CsPdBr3 (P63/mmc)

CsPdBr3 was built from CsNiBr3 (P63/mmc) by replacing Ni by Pd.

We optimised the atoms and lattice with plane-wave r2SCAN in VASP, keeping the symmetry. For comparison we relaxed it with PBEsol (VASP) and the machine-learned potential MACE-MPA-0.

Computing times, on virtual CPUs of a shared Intel Xeon server
Method | k-points | One run
r2SCAN (VASP) | 5×5×5 | not given
r2SCAN (GPAW) | 5×5×5 | 12 min on 6 CPUs
PBEsol (VASP) | 5×5×5 | not given
mBEEF (VASP) | 5×5×5 | not given
HSE06 (VASP) | 3×3×3 | not given
MACE-MPA-0 | n/a | under 1 s on 1 CPU
PBEsol+DMFT (w2dynamics) | 6×6×6 | not given
One run is the wall time to compute the 10-atom cell from scratch, at fixed geometry with those k-points, plus any analysis of its bands, orbitals and charges, which differs between methods. DMFT's k-points and times are for primitive cells, which can have fewer atoms, and one run covers its bands and all the iterations of its loop.

The formation energy's elemental references include the Br2 molecule.

Property | Method and value
Formation energy (eV/atom) | r2SCAN gives −1.125, PBEsol gives −1.000, MACE-MPA-0 gives −1.043
Volume per atom (Å³) | r2SCAN gives 30.86, PBEsol gives 28.90, MACE-MPA-0 gives 33.39
Bulk modulus (GPa) | MACE-MPA-0 gives 13

It has no band gap in r2SCAN. Dynamical mean-field theory (PBEsol+DMFT in w2dynamics; U = 5.2 eV and J = 0.7 eV on Pd d; a static U of 3 eV on Br p) describes the paramagnet at 600 K. Such results depend on U and J, and a gap is typically 0.6 eV off. The paramagnet is an insulator, whose states are 41% Pd d just below the gap and 62% just above. It has a gap of about 0.4 eV and unscreened d moments of up to 1.2 μB.

At 0 K, MACE-MPA-0 finds no imaginary vibration in a supercell of 80 atoms.

The crystal is hexagonal (P63/mmc). Its primitive cell in extended XYZ format, in Å:
10
Lattice="7.5229 0 0 -3.7614 6.515 0 0 0 6.2971" pbc="T T T"
Pd 0 0 3.149
Pd 0 0 0
Br 3.761 4.367 4.723
Br 0 2.148 1.574
Br -1.901 5.441 1.574
Br 5.663 1.074 4.723
Br 1.86 1.074 4.723
Br 1.901 5.441 1.574
Cs 0 4.343 4.723
Cs 3.761 2.172 1.574